Relaxed structures: AuCoF6

One point defect at a time was put into a sheet of AuCoF6: F vacancy (site 2 of 3); Au vacancy. The perfect cell has 32 atoms. Its lattice was held, and the atoms relaxed.

A sheet of AuCoF6, spin-polarized, relaxed in r2SCAN:
32
Lattice="9.8211 -5.3564 0 -0.0909 10.7539 0 0 0 16.209" pbc="T T F"
F 4.145 -0.204 6.547
F 9.033 -0.194 6.547
F 4.1 5.173 6.547
F 8.988 5.183 6.547
F 0.913 1.702 7.393
F 5.801 1.712 7.393
F 0.868 7.079 7.393
F 5.755 7.089 7.393
F 6.501 -1.058 7.464
F 1.567 4.308 7.464
F 6.455 4.318 7.464
F 1.522 9.685 7.464
Au 7.354 -2.673 8.105
Co 0 0 8.105
Co 4.888 0.01 8.105
Au 2.421 2.694 8.105
Au 7.309 2.704 8.105
Co -0.045 5.377 8.105
Co 4.842 5.387 8.105
Au 2.376 8.071 8.105
F 8.208 -4.288 8.746
F 3.275 1.079 8.746
F 8.163 1.089 8.746
F 3.23 6.456 8.746
F 3.975 -1.691 8.816
F 8.863 -1.681 8.816
F 3.929 3.686 8.816
F 8.817 3.696 8.816
F 0.742 0.214 9.662
F 5.63 0.225 9.662
F 0.697 5.591 9.662
F 5.585 5.602 9.662

A sheet of AuCoF6, spin-polarized, relaxed in PBEsol:
32
Lattice="9.8691 -5.3736 0 -0.0952 10.7813 0 0 0 16.209" pbc="T T F"
F 4.201 -0.211 6.534
F 9.112 -0.202 6.534
F 4.153 5.18 6.534
F 9.064 5.188 6.534
F 0.92 1.698 7.4
F 5.83 1.706 7.4
F 0.872 7.088 7.4
F 5.783 7.097 7.4
F 6.525 -1.054 7.49
F 1.567 4.328 7.49
F 6.478 4.336 7.49
F 1.519 9.719 7.49
Au 7.39 -2.683 8.105
Co 0 0 8.105
Co 4.911 0.009 8.105
Au 2.432 2.7 8.105
Au 7.342 2.708 8.105
Co -0.048 5.391 8.105
Co 4.863 5.399 8.105
Au 2.384 8.09 8.105
F 8.254 -4.311 8.719
F 3.296 1.071 8.719
F 8.207 1.08 8.719
F 3.248 6.462 8.719
F 3.991 -1.689 8.809
F 8.902 -1.681 8.809
F 3.943 3.701 8.809
F 8.854 3.71 8.809
F 0.71 0.219 9.675
F 5.621 0.228 9.675
F 0.662 5.61 9.675
F 5.573 5.619 9.675

A neutral F vacancy (site 2 of 3) in a sheet of AuCoF6, 32-atom cell, spin-polarized, relaxed in r2SCAN:
31
Lattice="9.8211 -5.3564 0 -0.0909 10.7539 0 0 0 16.209" pbc="T T F"
F 9.088 4.984 6.276
F 4.037 5.106 6.458
F 8.942 -0.131 6.686
F 0.914 1.657 6.965
F 1.589 9.523 7.22
F 6.49 4.211 7.266
F 5.715 7.008 7.349
F 0.965 6.943 7.368
F 5.871 1.59 7.518
F 1.523 4.265 7.558
F 6.325 -0.99 7.689
Au 2.441 2.573 7.749
F 3.353 0.831 7.828
Co -0.027 10.715 7.819
Co 4.875 5.294 7.977
Au 2.448 7.989 8.027
Au 7.333 -2.697 8.088
Au 7.373 2.69 8.089
Co 9.762 -0.026 8.227
F 8.332 -4.376 8.465
Co 4.998 0.076 8.501
F 3.957 3.479 8.563
F 4.02 -1.673 8.697
F 8.905 3.728 8.679
F 3.335 6.424 8.76
F 8.847 -1.669 8.879
F 8.198 1.141 8.911
F 0.984 0.289 9.271
F 5.651 5.309 9.534
F 0.736 5.66 9.734
F 5.261 0.586 10.138

A neutral F vacancy (site 2 of 3) in a sheet of AuCoF6, 32-atom cell, spin-polarized, relaxed in PBEsol:
31
Lattice="9.8691 -5.3736 0 -0.0952 10.7813 0 0 0 16.209" pbc="T T F"
F 9.13 5.021 6.28
F 4.111 5.147 6.439
F 9.027 -0.157 6.63
F 0.946 1.627 7
F 6.487 4.226 7.334
F 5.762 7.033 7.321
F 1.577 9.596 7.27
F 0.926 6.989 7.399
F 1.515 4.283 7.527
F 6.377 -1.004 7.64
F 5.89 1.558 7.559
Co 0.057 -0.03 7.829
Au 2.464 2.589 7.785
F 3.387 0.83 7.959
Co 4.886 5.313 7.99
Au 2.445 8.025 8.022
Au 7.359 -2.702 8.052
Au 7.401 2.684 8.104
Co -0.047 5.337 8.179
F 8.347 -4.362 8.429
Co 5.025 0.033 8.489
F 4.079 -1.699 8.65
F 3.972 3.55 8.588
F 8.931 3.756 8.672
F 3.326 6.429 8.712
F 8.862 -1.683 8.823
F 8.275 1.117 8.864
F 0.886 0.306 9.328
F 5.638 5.443 9.554
F 0.704 5.585 9.724
F 5.402 0.436 10.137

A neutral Au vacancy in a sheet of AuCoF6, 32-atom cell, spin-polarized, relaxed in r2SCAN:
31
Lattice="9.8211 -5.3564 0 -0.0909 10.7539 0 0 0 16.209" pbc="T T F"
F 4.242 5.046 6.492
F 4.158 -0.029 6.696
F 8.651 0.276 6.677
F 9.02 4.994 6.685
F 6.279 -1.175 7.215
F 0.981 4.453 7.202
F 5.661 6.919 7.264
F 0.652 1.532 7.489
F 6.086 1.619 7.505
F 6.567 4.284 7.488
F 0.75 7.23 7.471
F 1.601 9.787 7.67
Au 7.187 -2.715 8.001
Co 9.673 0.08 8.035
Co 4.844 5.297 8.053
Au 2.376 8.071 8.105
Co 9.819 -5.267 8.156
Co 4.991 -0.05 8.174
Au 7.477 2.746 8.208
F 3.15 6.355 8.539
F 8.097 -4.253 8.721
F 4.093 -1.843 8.738
F 8.577 -1.588 8.704
F 4.191 3.855 8.72
F 8.912 3.866 8.945
F 3.861 0.935 9.007
F 8.385 1.206 8.994
F 6.013 -0.245 9.532
F 0.685 5.416 9.513
F 5.552 5.79 9.524
F 0.6 0.342 9.717

A neutral Au vacancy in a sheet of AuCoF6, 32-atom cell, spin-polarized, relaxed in PBEsol:
31
Lattice="9.8691 -5.3736 0 -0.0952 10.7813 0 0 0 16.209" pbc="T T F"
F 4.287 5.07 6.498
F 4.191 -0.035 6.699
F 8.702 0.29 6.654
F 9.046 4.96 6.674
F 6.306 -1.164 7.227
F 0.96 4.449 7.202
F 5.694 6.941 7.256
F 0.67 1.483 7.458
F 6.113 1.604 7.519
F 6.578 4.291 7.526
F 0.772 7.224 7.459
F 1.585 9.799 7.67
Au 7.226 -2.717 7.992
Co 9.712 0.085 8.023
Co 9.851 -5.31 8.142
Co 4.881 5.336 8.067
Au 2.384 8.09 8.105
Co 5.02 -0.059 8.186
Au 7.506 2.742 8.217
F 3.183 6.381 8.539
F 8.155 -4.265 8.683
F 8.619 -1.579 8.69
F 4.091 -1.825 8.751
F 4.193 3.917 8.751
F 3.904 0.95 9.007
F 8.426 1.19 8.982
F 8.943 3.866 8.953
F 0.672 5.435 9.51
F 5.591 5.847 9.535
F 6.03 -0.264 9.555
F 0.576 0.329 9.711
